Relaxed structures: Ba2N2Br

In Ba2N2Br, every Br atom was replaced by Cl or I. Each began in the structure of Ba2N2Br, and the atoms and the lattice relaxed within its symmetry.

Ba2N2Br (C2/c), relaxed in BEEF-vdW (VASP):
{"group": "C2/c", "cell": {"a": 16.229, "b": 4.441, "c": 7.346, "beta": 100.96}, "sites": [["Ba", "8f", 0.1511, 0.2096, 0.1522], ["Br", "4e", 0, 0.2801, 0.75], ["N", "8f", 0.2277, 0.3583, 0.5249]]}

Ba2N2Cl (C2/c), relaxed in BEEF-vdW (VASP):
{"group": "C2/c", "cell": {"a": 15.719, "b": 4.387, "c": 7.269, "beta": 101.54}, "sites": [["Ba", "8f", 0.1463, 0.2089, 0.1507], ["Cl", "4e", 0, 0.2781, 0.75], ["N", "8f", 0.2263, 0.3574, 0.5251]]}

Ba2N2Cl (C2/c), relaxed in HSE06 (our DFT code):
{"group": "C2/c", "cell": {"a": 15.599, "b": 4.359, "c": 7.144, "beta": 101.88}, "sites": [["Ba", "8f", 0.1459, 0.2165, 0.1561], ["Cl", "4e", 0, 0.2761, 0.75], ["N", "8f", 0.2261, 0.3535, 0.5262]]}

Ba2N2I (C2/c), relaxed in r2SCAN (our DFT code):
{"group": "C2/c", "cell": {"a": 16.818, "b": 4.467, "c": 7.389, "beta": 100.37}, "sites": [["Ba", "8f", 0.157, 0.2095, 0.1551], ["I", "4e", 0, 0.282, 0.75], ["N", "8f", 0.2293, 0.3587, 0.5246]]}

Ba2N2I (C2/c), relaxed in PBEsol (our DFT code):
{"group": "C2/c", "cell": {"a": 16.529, "b": 4.387, "c": 7.273, "beta": 100.23}, "sites": [["Ba", "8f", 0.1559, 0.2034, 0.1528], ["I", "4e", 0, 0.2907, 0.75], ["N", "8f", 0.229, 0.3609, 0.5243]]}

Ba2N2I (C2/c), relaxed in BEEF-vdW (VASP):
{"group": "C2/c", "cell": {"a": 16.945, "b": 4.528, "c": 7.477, "beta": 100.3}, "sites": [["Ba", "8f", 0.1574, 0.2131, 0.1546], ["I", "4e", 0, 0.278, 0.75], ["N", "8f", 0.2295, 0.3585, 0.5249]]}

Ba2N2I (C2/c), relaxed in HSE06 (our DFT code):
{"group": "C2/c", "cell": {"a": 16.869, "b": 4.507, "c": 7.313, "beta": 100.7}, "sites": [["Ba", "8f", 0.1565, 0.2248, 0.1626], ["I", "4e", 0, 0.2732, 0.75], ["N", "8f", 0.2287, 0.3526, 0.5262]]}

Ba2N2I (C2/c), held on the lattice of Ba2N2Br, relaxed in r2SCAN (our DFT code):
{"group": "C2/c", "cell": {"a": 16.091, "b": 4.381, "c": 7.232, "beta": 100.88}, "sites": [["Ba", "8f", 0.1546, 0.1986, 0.1527], ["I", "4e", 0, 0.2968, 0.75], ["N", "8f", 0.2279, 0.3609, 0.5228]]}

Ba2N2I (C2/c), held on the lattice of Ba2N2Br, relaxed in PBEsol (our DFT code):
{"group": "C2/c", "cell": {"a": 15.804, "b": 4.315, "c": 7.136, "beta": 100.78}, "sites": [["Ba", "8f", 0.1535, 0.1939, 0.1509], ["I", "4e", 0, 0.3048, 0.75], ["N", "8f", 0.2276, 0.3628, 0.5225]]}

Ba2N2I (C2/c), held on the lattice of Ba2N2Br, relaxed in BEEF-vdW (VASP):
{"group": "C2/c", "cell": {"a": 16.227, "b": 4.441, "c": 7.347, "beta": 100.93}, "sites": [["Ba", "8f", 0.155, 0.2029, 0.1522], ["I", "4e", 0, 0.2922, 0.75], ["N", "8f", 0.2281, 0.3604, 0.5232]]}

Ba2N2I (C2/c), held on the lattice of Ba2N2Br, relaxed in HSE06 (our DFT code):
{"group": "C2/c", "cell": {"a": 16.126, "b": 4.411, "c": 7.202, "beta": 101.3}, "sites": [["Ba", "8f", 0.1541, 0.2125, 0.1589], ["I", "4e", 0, 0.2874, 0.75], ["N", "8f", 0.2272, 0.3549, 0.5242]]}
